Sc4CuTe (P21/m)

The starting structure is a calculated one from the Alexandria database (agm005929783).

Method
The geometry is from r2SCAN (500 eV cutoff) under symmetry constraints. Single-point runs followed with the hybrid HSE06. Values from PBEsol and the machine-learned potential PET-OMAD-S follow a separate relaxation.

Computing times, on virtual CPUs of a shared AMD EPYC server
Method | k-points | One run
r2SCAN | 6×6×5 | 92 s on 2 CPUs
PBEsol | 6×6×5 | 92 s on 1 CPU
r2SCAN+SOC | 6×6×5 | 3.4 min on 8 CPUs
HSE06 | 6×6×5 | 3.8 min on 8 CPUs
HISS | 6×6×5 | 87 s on 8 CPUs
PET-OMAD-S | n/a | under 1 s on 1 CPU
One run is the wall time to compute the 12-atom cell from scratch, at fixed geometry with those k-points, plus any analysis of its bands, orbitals and charges, which differs between methods.

HSE06 tends to make a metal's bands too wide and its moments too large, so a GGA is often nearer to measurement. The density of states is a broadened average over interpolated bands, and can be 20% or more from the value at the Fermi level itself. The k-mesh alone can make changes of about 3% in the density of states, so its trend here is hardly resolved.

Structure
data_Sc4CuTe
_symmetry_space_group_name_H-M 'P21/m'
_symmetry_Int_Tables_number 11
_cell_length_a 5.759
_cell_length_b 6.031
_cell_length_c 8.058
_cell_angle_alpha 90
_cell_angle_beta 109.86
_cell_angle_gamma 90
loop_
_atom_site_label
_atom_site_fract_x
_atom_site_fract_y
_atom_site_fract_z
Sc1 0.0698 0.25 0.3899
Sc2 0.1107 0.25 0.9058
Sc3 0.5059 0.0029 0.3017
Cu1 0.2139 0.75 0.4193
Te1 0.6927 0.25 0.041

Stability
At 0 K, PBEsol finds almost no stiffness against one strain.

Properties
Method | Formation energy (eV/atom) | Density of states within 0.4 eV of E_F (states/eV per atom)
r2SCAN | −0.500 | 0.95
PBEsol | −0.461 | 1.11
PET-OMAD-S | −0.480 | n/a
HSE06 | n/a | 0.68